Tetragonal Ca2VNbO6 from first principles

Ca2VNbO6 was modelled from Ca2TiNbO6 (P4/mmm; itself made from SrTiO3 by substitution) by replacing Ti by V.

Structure relaxed by PBE in the program VASP. Also run on that structure: all-electron LDA (FLEUR). Relaxed separately: the machine-learned potential CHGNet 0.3.0.

Computing times, on virtual CPUs of a shared server
Method | k-points | One run
PBE (VASP) | 8×8×4 | not given
LDA (FLEUR) | 8×8×4 | 15 min on 8 CPUs
r2SCAN (VASP) | 8×8×4 | not given
CHGNet 0.3.0 | n/a | under 1 s on 1 CPU
One run is the wall time to compute the 10-atom cell from scratch, at fixed geometry with those k-points, plus any analysis of its bands, orbitals and charges, which differs between methods.

A machine-learned potential finds that this structure, once disturbed, distorts and gains at least 86 meV per atom. PBE often misses the gap of magnetic compounds like this one. The density of states is a broadened average over interpolated bands, and can be 20% or more from the value at the Fermi level itself. The spins were started parallel, and another order may lie lower.

Property | PBE | CHGNet 0.3.0 | LDA
Formation energy (eV/atom) | −2.779 | n/a | n/a
Spin moment per atom (μB) | 0.16 | n/a | 0.05
Volume per atom (Å³) | 12.20 | 12.70 | n/a
Density of states at E_F (states/eV per atom) | 0.29 | n/a | 0.33

It has no band gap in PBE, and the states at the Fermi level are mainly V d.

At 0 K, CHGNet 0.3.0 finds it unstable, with imaginary vibration at the zone centre (down to 160i cm⁻¹).

The crystal is tetragonal (P4/mmm). Its primitive cell in extended XYZ format, in Å:
10
Lattice="3.9332 0 0 0 3.9332 0 0 0 7.8892" pbc="T T T"
O 0 1.967 0
O 1.967 0 0
O 1.967 1.967 5.924
O 0 1.967 3.945
O 1.967 0 3.945
O 1.967 1.967 1.966
Ca 0 0 6.17
Ca 0 0 1.719
V 1.967 1.967 0
Nb 1.967 1.967 3.945